Relaxed structures: Hf

In pure Hf, every Hf atom was replaced by Y, Zr, La or Lu. Each began in the structure of Hf, and the atoms and the lattice relaxed within its symmetry.

Hf (P63/mmc), relaxed in optB88-vdW (VASP):
{"group": "P6_3/mmc", "cell": {"a": 3.185, "c": 5.031}, "sites": [["Hf", "2c", "1/3", "2/3", 0.25]]}

Hf (P63/mmc), relaxed in TPSS (VASP):
{"group": "P6_3/mmc", "cell": {"a": 3.177, "c": 5.021}, "sites": [["Hf", "2c", "1/3", "2/3", 0.25]]}

Y (P63/mmc), relaxed in r2SCAN (our DFT code):
{"group": "P6_3/mmc", "cell": {"a": 3.686, "c": 5.694}, "sites": [["Y", "2c", "1/3", "2/3", 0.25]]}

Y (P63/mmc), relaxed in optB88-vdW (VASP):
{"group": "P6_3/mmc", "cell": {"a": 3.622, "c": 5.62}, "sites": [["Y", "2c", "1/3", "2/3", 0.25]]}

Y (P63/mmc), relaxed in TPSS (VASP):
{"group": "P6_3/mmc", "cell": {"a": 3.639, "c": 5.646}, "sites": [["Y", "2c", "1/3", "2/3", 0.25]]}

Zr (P63/mmc), relaxed in optB88-vdW (VASP):
{"group": "P6_3/mmc", "cell": {"a": 3.216, "c": 5.159}, "sites": [["Zr", "2c", "1/3", "2/3", 0.25]]}

Zr (P63/mmc), relaxed in TPSS (VASP):
{"group": "P6_3/mmc", "cell": {"a": 3.215, "c": 5.147}, "sites": [["Zr", "2c", "1/3", "2/3", 0.25]]}

La (P63/mmc), relaxed in r2SCAN (our DFT code):
{"group": "P6_3/mmc", "cell": {"a": 3.817, "c": 6.009}, "sites": [["La", "2c", "1/3", "2/3", 0.25]]}

La (P63/mmc), relaxed in optB88-vdW (VASP):
{"group": "P6_3/mmc", "cell": {"a": 3.735, "c": 6.06}, "sites": [["La", "2c", "1/3", "2/3", 0.25]]}

La (P63/mmc), relaxed in TPSS (VASP):
{"group": "P6_3/mmc", "cell": {"a": 3.719, "c": 6.064}, "sites": [["La", "2c", "1/3", "2/3", 0.25]]}

Lu (P63/mmc), relaxed in r2SCAN (our DFT code):
{"group": "P6_3/mmc", "cell": {"a": 3.503, "c": 5.455}, "sites": [["Lu", "2c", "1/3", "2/3", 0.25]]}

Lu (P63/mmc), relaxed in optB88-vdW (VASP):
{"group": "P6_3/mmc", "cell": {"a": 3.471, "c": 5.382}, "sites": [["Lu", "2c", "1/3", "2/3", 0.25]]}

Lu (P63/mmc), relaxed in TPSS (VASP):
{"group": "P6_3/mmc", "cell": {"a": 3.213, "c": 5.006}, "sites": [["Lu", "2c", "1/3", "2/3", 0.25]]}
